Relaxed structures: Zn2SiO4

In Zn2SiO4, a fraction x of the Si atoms was replaced by Ge. Every composition used one cell of 14 atoms with 2 of these sites, and the atoms and the lattice relaxed.

Zn2SiO4 (I-42d), relaxed in HSE06 (VASP):
{"group": "I-42d", "cell": {"a": 7.039, "c": 6.474}, "sites": [["O", "16e", 0.015, 0.1918, 0.8581], ["Si", "4a", 0, 0, 0], ["Zn", "8d", 0.1564, 0.75, 0.625]]}

Zn4SiGeO8 (I-4), relaxed in HSE06 (VASP):
{"group": "I-4", "cell": {"a": 7.101, "c": 6.588}, "sites": [["Ge", "2c", 0, 0.5, 0.25], ["O", "8g", 0.0168, 0.297, 0.3994], ["O", "8g", 0.0174, 0.1918, 0.862], ["Si", "2a", 0, 0, 0], ["Zn", "8g", 0.1521, 0.7493, 0.631]]}

Zn2GeO4 (I-42d), relaxed in HSE06 (VASP):
{"group": "I-42d", "cell": {"a": 7.155, "c": 6.695}, "sites": [["Ge", "4a", 0, 0, 0], ["O", "16e", 0.0175, 0.2043, 0.856], ["Zn", "8d", 0.1482, 0.75, 0.625]]}
